Relaxed structures: YSb

In YSb, every Sb atom was replaced by S or Bi. Each began in the structure of YSb, and the atoms and the lattice relaxed within its symmetry.

YBi (Fm-3m), relaxed in LAK (VASP):
{"group": "Fm-3m", "cell": {"a": 6.416}, "sites": [["Bi", "4a", 0, 0, 0], ["Y", "4b", 0, 0, 0.5]]}

YBi (Fm-3m), held on the lattice of YSb, relaxed in PBE (Quantum ESPRESSO):
{"group": "Fm-3m", "cell": {"a": 6.199}, "sites": [["Bi", "4a", 0, 0, 0], ["Y", "4b", 0, 0, 0.5]]}

YBi (Fm-3m), held on the lattice of YSb, relaxed in LAK (VASP):
{"group": "Fm-3m", "cell": {"a": 6.29}, "sites": [["Bi", "4a", 0, 0, 0], ["Y", "4b", 0, 0, 0.5]]}

YBi (Fm-3m), held on the lattice of YSb, relaxed in LDA (CP2K):
{"group": "Fm-3m", "cell": {"a": 6.056}, "sites": [["Bi", "4a", 0, 0, 0], ["Y", "4b", 0, 0, 0.5]]}
